Relaxed structures: Ga4TeS3

In Ga4TeS3, one S atom in 12 (site 1 of 3) was replaced by P, Se or I. All runs used one cell of 32 atoms, in which the atoms and the lattice relaxed.

Ga4TeS3 (Cm), relaxed in r2SCAN+D3(BJ):
{"group": "Cm", "cell": {"a": 16.286, "b": 3.724, "c": 6.401, "beta": 97.44}, "sites": [["Ga", "2a", 0.0715, 0, 0.0327], ["Ga", "2a", 0.0725, 0.5, 0.5178], ["Ga", "2a", 0.4216, 0.5, 0.9724], ["Ga", "2a", 0.4222, 0, 0.4731], ["S", "2a", 0.1338, 0, 0.3782], ["S", "2a", 0.3591, 0, 0.1189], ["S", "2a", 0.3593, 0.5, 0.6177], ["Te", "2a", 0.1597, 0.5, 0.8891]]}

Ga4TeS3 (Cm), relaxed in rVV10:
{"group": "Cm", "cell": {"a": 16.237, "b": 3.805, "c": 6.54, "beta": 97.57}, "sites": [["Ga", "2a", 0.0734, 0, 0.0332], ["Ga", "2a", 0.0739, 0.5, 0.5188], ["Ga", "2a", 0.4202, 0.5, 0.9718], ["Ga", "2a", 0.4203, 0, 0.4725], ["S", "2a", 0.1363, 0, 0.3787], ["S", "2a", 0.3561, 0.5, 0.6169], ["S", "2a", 0.3562, 0, 0.1181], ["Te", "2a", 0.1632, 0.5, 0.89]]}

Ga4TeS3 (Cm), relaxed in r2SCAN+D4:
{"group": "Cm", "cell": {"a": 16.335, "b": 3.726, "c": 6.405, "beta": 97.43}, "sites": [["Ga", "2a", 0.0714, 0, 0.0326], ["Ga", "2a", 0.0722, 0.5, 0.5179], ["Ga", "2a", 0.4219, 0.5, 0.9723], ["Ga", "2a", 0.4223, 0, 0.4732], ["S", "2a", 0.1333, 0, 0.3781], ["S", "2a", 0.3595, 0, 0.119], ["S", "2a", 0.3597, 0.5, 0.6178], ["Te", "2a", 0.1594, 0.5, 0.8891]]}

Ga4TeS3 (Cm), relaxed in HSE06+D3(BJ):
{"group": "Cm", "cell": {"a": 15.854, "b": 3.696, "c": 6.359, "beta": 97.46}, "sites": [["Ga", "2a", 0.073, 0, 0.0341], ["Ga", "2a", 0.0749, 0.5, 0.5168], ["Ga", "2a", 0.419, 0.5, 0.9728], ["Ga", "2a", 0.4204, 0, 0.4723], ["S", "2a", 0.1389, 0, 0.3788], ["S", "2a", 0.3545, 0, 0.1189], ["S", "2a", 0.3557, 0.5, 0.6169], ["Te", "2a", 0.1632, 0.5, 0.8894]]}

P substituting for S (site 1 of 3) in Ga4TeS3 (Cm), 1 in 12, relaxed in r2SCAN+D3(BJ):
32
Lattice="7.1338 1.8852 6.342 -7.9541 5.6053 0.0484 -0.8412 -7.4863 6.3827" pbc="T T T"
Te -2.63 1.863 0.735
P 2.055 -0.002 2.438
S -6.031 1.836 2.477
Ga -1.538 -1.89 3.105
Ga -1.532 1.884 3.11
Ga 0.896 -1.819 3.342
Ga 0.908 1.819 3.349
S -2.643 -0.001 3.975
S -2.689 3.746 3.973
S 1.519 -1.874 5.645
S -6.458 0.006 5.637
S 1.523 1.881 5.651
Ga 6.026 1.883 6.1
Ga -1.988 -3.734 6.161
Ga -1.977 0.001 6.183
Ga -1.975 3.743 6.17
Ga 0.399 -3.734 6.557
Ga 0.412 0.001 6.574
Ga 0.411 3.745 6.566
Ga -7.507 -1.881 6.665
Te -3.53 -1.868 7.096
Te 4.492 0.027 7.073
Te -3.52 1.875 7.09
S 1.083 -3.718 8.814
S 1.105 0.002 8.832
Ga -2.442 -1.862 9.464
Ga -2.439 1.87 9.464
Ga -0.034 -1.866 9.74
Ga -0.031 1.876 9.738
S 4.425 -1.859 10.31
S -3.553 0.003 10.352
S 0.679 -1.883 11.981

P substituting for S (site 1 of 3) in Ga4TeS3 (Cm), 1 in 12, relaxed in rVV10:
32
Lattice="7.1407 1.9263 6.4454 -7.9834 5.7233 0.0746 -0.8651 -7.6445 6.5112" pbc="T T T"
Te -2.694 1.9 0.747
P 2.122 -0.002 2.494
S -6.026 1.876 2.552
Ga -1.566 -1.93 3.162
Ga -1.558 1.924 3.166
Ga 0.917 -1.846 3.405
Ga 0.93 1.847 3.413
S -2.741 3.83 4.05
S -2.701 0.001 4.05
S 1.533 -1.913 5.761
S -6.467 0.004 5.783
S 1.54 1.921 5.767
Ga 6.009 1.923 6.201
Ga -2.042 -3.823 6.282
Ga -2.029 0.005 6.298
Ga -2.033 3.828 6.293
Ga 0.389 -3.813 6.691
Ga 0.402 0.002 6.71
Ga 0.4 3.824 6.699
Ga -7.542 -1.921 6.843
Te -3.598 -1.908 7.237
Te 4.436 0.032 7.188
Te -3.598 1.916 7.231
S 1.098 -3.799 8.994
S 1.119 0.003 9.013
Ga -2.491 -1.902 9.653
Ga -2.491 1.909 9.651
Ga -0.037 -1.907 9.944
Ga -0.038 1.916 9.941
S 4.38 -1.9 10.49
S -3.624 0.002 10.558
S 0.675 -1.922 12.232

P substituting for S (site 1 of 3) in Ga4TeS3 (Cm), 1 in 12, relaxed in r2SCAN+D4:
32
Lattice="7.1559 1.8883 6.3508 -7.9725 5.6071 0.0437 -0.841 -7.4911 6.3861" pbc="T T T"
Te -2.631 1.865 0.737
P 2.056 -0.003 2.438
S -6.049 1.835 2.472
Ga -1.538 -1.892 3.106
Ga -1.53 1.885 3.111
Ga 0.898 -1.821 3.344
Ga 0.911 1.82 3.351
S -2.64 0 3.978
S -2.685 3.749 3.976
S 1.52 -1.876 5.648
S -6.476 0.004 5.635
S 1.525 1.882 5.654
Ga 6.047 1.886 6.109
Ga -1.988 -3.736 6.165
Ga -1.976 0.001 6.188
Ga -1.974 3.745 6.175
Ga 0.4 -3.736 6.561
Ga 0.415 0.001 6.578
Ga 0.414 3.747 6.57
Ga -7.524 -1.884 6.664
Te -3.531 -1.869 7.101
Te 4.513 0.03 7.083
Te -3.519 1.877 7.095
S 1.084 -3.721 8.819
S 1.107 0.002 8.837
Ga -2.44 -1.863 9.47
Ga -2.435 1.871 9.469
Ga -0.03 -1.867 9.746
Ga -0.027 1.877 9.744
S 4.449 -1.858 10.322
S -3.549 0.004 10.359
S 0.682 -1.885 11.987

P substituting for S (site 1 of 3) in Ga4TeS3 (Cm), 1 in 12, relaxed in HSE06+D3(BJ):
32
Lattice="6.9546 1.8594 6.292 -7.7686 5.5722 0.0511 -0.8161 -7.4309 6.3419" pbc="T T T"
Te -2.62 1.848 0.731
P 2.064 0.001 2.417
S -5.837 1.83 2.465
Ga -1.535 -1.873 3.088
Ga -1.536 1.87 3.095
Ga 0.906 -1.808 3.321
Ga 0.907 1.806 3.328
S -2.657 -0.003 3.945
S -2.711 3.717 3.941
S 1.543 -1.861 5.604
S -6.244 0.012 5.604
S 1.546 1.864 5.61
Ga 5.849 1.857 6.043
Ga -1.961 -3.705 6.114
Ga -1.953 -0.003 6.134
Ga -1.954 3.712 6.115
Ga 0.425 -3.709 6.512
Ga 0.436 -0.001 6.525
Ga 0.43 3.716 6.514
Ga -7.297 -1.861 6.619
Te 4.329 0.011 7.018
Te -3.486 1.857 7.044
Te -3.5 -1.857 7.057
S 1.104 -3.69 8.757
S 1.123 0.001 8.773
Ga -2.423 -1.851 9.412
Ga -2.422 1.853 9.408
Ga -0.012 -1.853 9.68
Ga -0.012 1.857 9.675
S 4.243 -1.855 10.232
S -3.552 0 10.278
S 0.723 -1.87 11.9

Se substituting for S (site 1 of 3) in Ga4TeS3 (Cm), 1 in 12, relaxed in r2SCAN+D3(BJ):
32
Lattice="7.3097 1.8675 6.3188 -8.162 5.6034 0.0453 -0.852 -7.4711 6.3644" pbc="T T T"
Te -2.693 1.866 0.706
Se 2.1 0 2.464
S -6.203 1.852 2.484
Ga -1.594 -1.876 3.073
Ga -1.592 1.876 3.072
Ga 0.813 -1.907 3.382
Ga 0.814 1.908 3.383
S -2.699 0.001 3.951
S -2.716 3.742 3.953
S 1.532 -1.88 5.634
S -6.623 0.005 5.635
S 1.534 1.883 5.634
Ga -1.993 -3.744 6.148
Ga 6.169 1.868 6.101
Ga -1.991 0.005 6.151
Ga -2.002 3.739 6.153
Ga 0.395 -3.745 6.548
Ga -7.756 -1.868 6.545
Ga 0.398 0.003 6.547
Ga 0.389 3.742 6.549
Te 4.615 0.004 7.025
Te -3.539 -1.869 7.052
Te -3.555 1.867 7.058
S 1.109 -3.72 8.802
S 1.109 0 8.8
Ga -2.453 -1.864 9.427
Ga -2.455 1.864 9.426
Ga -0.042 -1.863 9.708
Ga -0.043 1.862 9.707
S 4.592 -1.875 10.271
S -3.572 0 10.313
S 0.683 -1.876 11.956

Se substituting for S (site 1 of 3) in Ga4TeS3 (Cm), 1 in 12, relaxed in rVV10:
32
Lattice="7.2696 1.9086 6.4292 -8.1397 5.7267 0.0722 -0.8697 -7.6352 6.5013" pbc="T T T"
Te -2.745 1.906 0.722
Se 2.149 0 2.52
S -6.144 1.892 2.563
Ga -1.623 -1.918 3.136
Ga -1.62 1.918 3.134
Ga 0.829 -1.95 3.456
Ga 0.831 1.951 3.457
S -2.744 0.002 4.037
S -2.761 3.826 4.04
S 1.552 -1.922 5.755
S -6.577 0.004 5.78
S 1.555 1.927 5.755
Ga 6.103 1.908 6.208
Ga -2.036 -3.829 6.28
Ga -2.034 0.007 6.281
Ga -2.047 3.822 6.286
Ga 0.395 -3.828 6.689
Ga -7.733 -1.909 6.713
Ga 0.397 0.003 6.689
Ga 0.387 3.825 6.691
Te -3.603 -1.91 7.203
Te 4.522 0.005 7.152
Te -3.624 1.907 7.211
S 1.128 -3.8 8.992
S 1.129 0 8.989
Ga -2.496 -1.905 9.627
Ga -2.5 1.905 9.625
Ga -0.04 -1.904 9.917
Ga -0.043 1.903 9.917
S 4.506 -1.918 10.468
S -3.635 -0.001 10.536
S 0.688 -1.917 12.212

Se substituting for S (site 1 of 3) in Ga4TeS3 (Cm), 1 in 12, relaxed in r2SCAN+D4:
32
Lattice="7.3381 1.8687 6.3283 -8.1882 5.6064 0.0393 -0.8501 -7.4751 6.3677" pbc="T T T"
Te -2.695 1.867 0.707
Se 2.102 0 2.464
S -6.229 1.853 2.478
Ga -1.592 -1.877 3.074
Ga -1.59 1.877 3.073
Ga 0.815 -1.908 3.384
Ga 0.817 1.909 3.384
S -2.696 0.001 3.954
S -2.713 3.743 3.956
S 1.533 -1.881 5.636
S -6.648 0.005 5.631
S 1.536 1.884 5.637
Ga 6.196 1.869 6.111
Ga -1.993 -3.746 6.152
Ga -1.99 0.005 6.154
Ga -2.001 3.741 6.157
Ga -7.781 -1.869 6.543
Ga 0.396 -3.747 6.551
Ga 0.4 0.003 6.55
Ga 0.391 3.745 6.552
Te 4.642 0.004 7.035
Te -3.539 -1.87 7.057
Te -3.554 1.867 7.063
S 1.111 -3.721 8.806
S 1.111 0 8.804
Ga -2.45 -1.865 9.432
Ga -2.451 1.865 9.431
Ga -0.038 -1.864 9.713
Ga -0.039 1.863 9.712
S 4.624 -1.876 10.283
S -3.568 0 10.319
S 0.687 -1.877 11.962

Se substituting for S (site 1 of 3) in Ga4TeS3 (Cm), 1 in 12, relaxed in HSE06+D3(BJ):
32
Lattice="7.1114 1.8534 6.2733 -7.9435 5.56 0.0487 -0.832 -7.4133 6.3218" pbc="T T T"
Te -2.679 1.852 0.704
Se 2.096 0 2.449
S -5.98 1.839 2.472
Ga -1.596 -1.863 3.06
Ga -1.593 1.863 3.059
Ga 0.813 -1.894 3.364
Ga 0.816 1.895 3.364
S -2.709 0.002 3.925
S -2.726 3.714 3.928
S 1.56 -1.865 5.592
S -6.374 0.003 5.597
S 1.563 1.87 5.591
Ga -1.962 -3.718 6.099
Ga -1.958 0.007 6.102
Ga 5.976 1.854 6.051
Ga -1.973 3.711 6.107
Ga 0.425 -3.719 6.499
Ga -7.513 -1.853 6.501
Ga 0.429 0.004 6.497
Ga 0.418 3.716 6.502
Te -3.497 -1.854 7.007
Te 4.43 0.004 6.977
Te -3.517 1.851 7.016
S 1.133 -3.692 8.744
S 1.133 0 8.742
Ga -2.43 -1.85 9.373
Ga -2.431 1.85 9.372
Ga -0.016 -1.849 9.646
Ga -0.016 1.848 9.646
S 4.382 -1.862 10.199
S -3.561 0 10.244
S 0.732 -1.861 11.873

I substituting for S (site 1 of 3) in Ga4TeS3 (Cm), 1 in 12, relaxed in r2SCAN+D3(BJ):
32
Lattice="7.2926 1.8906 6.3147 -8.1801 5.6716 0.0884 -0.8991 -7.5787 6.4207" pbc="T T T"
Te -2.722 1.91 0.696
I 2.263 -0.021 2.6
S -6.229 1.836 2.576
Ga -1.668 -1.914 3.088
Ga -1.649 1.897 3.075
Ga 0.717 -2.145 3.524
Ga 0.736 2.129 3.516
S -2.695 -0.002 3.973
S -2.718 3.807 3.962
S 1.481 -1.954 5.72
S -6.669 -0.007 5.696
S 1.496 1.942 5.718
Ga 6.089 1.897 6.077
Ga -2.039 -3.819 6.183
Ga -2.016 0.012 6.195
Ga -2.048 3.787 6.189
Ga -7.839 -1.904 6.452
Ga 0.35 -3.839 6.62
Ga 0.374 0 6.608
Ga 0.347 3.815 6.618
Te 4.573 -0.006 7.015
Te -3.546 -1.899 7.08
Te -3.591 1.886 7.088
S 1.062 -3.751 8.892
S 1.07 -0.012 8.875
Ga -2.509 -1.89 9.487
Ga -2.522 1.869 9.479
Ga -0.093 -1.87 9.764
Ga -0.102 1.846 9.758
S 4.546 -1.926 10.285
S -3.648 -0.014 10.348
S 0.612 -1.925 12.023

I substituting for S (site 1 of 3) in Ga4TeS3 (Cm), 1 in 12, relaxed in rVV10:
32
Lattice="7.2704 1.926 6.4292 -8.1801 5.7787 0.1184 -0.9323 -7.7382 6.5839" pbc="T T T"
Te -2.804 1.959 0.705
S -6.185 1.862 2.67
I -5.86 5.749 2.782
Ga -1.692 1.928 3.129
Ga -1.719 -1.952 3.152
Ga 0.721 -2.186 3.608
Ga 0.749 2.162 3.595
S -2.762 -0.003 4.07
S -2.753 3.884 4.06
S 1.491 -2.007 5.857
S -6.647 -0.026 5.864
S 1.508 1.975 5.854
Ga 6.013 1.932 6.198
Ga -2.096 -3.91 6.339
Ga -2.082 0.007 6.338
Ga -2.107 3.861 6.34
Ga -7.862 -1.956 6.659
Ga 0.34 -3.929 6.791
Ga 0.354 -0.009 6.772
Ga 0.336 3.885 6.783
Te 4.462 -0.015 7.148
Te -3.626 -1.947 7.255
Te -3.68 1.918 7.261
S 1.085 -3.84 9.105
S 1.093 -0.026 9.082
Ga -2.55 -1.941 9.708
Ga -2.57 1.898 9.695
Ga -0.086 -1.925 9.998
Ga -0.099 1.873 9.988
S 4.474 -1.97 10.506
S -3.705 -0.026 10.601
S 0.605 -1.982 12.311

I substituting for S (site 1 of 3) in Ga4TeS3 (Cm), 1 in 12, relaxed in r2SCAN+D4:
32
Lattice="7.3163 1.8926 6.3172 -8.2071 5.6797 0.0882 -0.8994 -7.5859 6.42" pbc="T T T"
Te -2.72 1.911 0.696
I 2.261 -0.015 2.599
S -6.258 1.84 2.577
Ga -1.667 -1.915 3.087
Ga -1.65 1.901 3.077
Ga 0.718 -2.146 3.526
Ga 0.734 2.135 3.519
S -2.694 -0.001 3.972
S -2.72 3.812 3.962
S 1.482 -1.955 5.722
S -6.698 -0.005 5.697
S 1.496 1.946 5.72
Ga 6.112 1.898 6.079
Ga -2.04 -3.821 6.183
Ga -2.018 0.012 6.195
Ga -2.052 3.792 6.19
Ga -7.868 -1.904 6.448
Ga 0.35 -3.841 6.621
Ga 0.375 0.001 6.608
Ga 0.344 3.82 6.62
Te 4.597 -0.006 7.015
Te -3.55 -1.9 7.079
Te -3.593 1.887 7.088
S 1.059 -3.752 8.895
S 1.067 -0.009 8.877
Ga -2.513 -1.889 9.487
Ga -2.525 1.872 9.48
Ga -0.096 -1.869 9.766
Ga -0.104 1.849 9.76
S 4.572 -1.928 10.286
S -3.652 -0.012 10.349
S 0.608 -1.923 12.026

I substituting for S (site 1 of 3) in Ga4TeS3 (Cm), 1 in 12, relaxed in HSE06+D3(BJ):
32
Lattice="7.0771 1.8925 6.1768 -7.9595 5.6875 0.1077 -0.8873 -7.5941 6.2998" pbc="T T T"
Te -2.718 1.916 0.649
I 2.212 -0.013 2.547
S -5.986 1.846 2.577
Ga -1.682 -1.932 3.024
Ga -1.66 1.912 3.014
Ga 0.725 2.148 3.449
Ga 0.706 -2.158 3.456
S -2.696 -0.001 3.868
S -2.727 3.831 3.864
S 1.484 -1.954 5.639
S 1.496 1.945 5.637
S -6.44 -0.006 5.658
Ga 5.87 1.898 5.95
Ga -2.019 -3.831 6.058
Ga -1.993 0.014 6.066
Ga -2.037 3.801 6.067
Ga -7.621 -1.905 6.354
Ga 0.363 -3.845 6.514
Ga 0.39 0.001 6.493
Ga 0.351 3.821 6.512
Te 4.356 -0.011 6.825
Te -3.517 -1.901 6.91
Te -3.566 1.887 6.923
S 1.104 -0.007 8.738
S 1.094 -3.756 8.758
Ga -2.483 -1.89 9.302
Ga -2.502 1.873 9.298
Ga -0.063 -1.87 9.586
Ga -0.076 1.854 9.581
S 4.32 -1.951 10.049
S -3.625 -0.013 10.138
S 0.625 -1.926 11.846
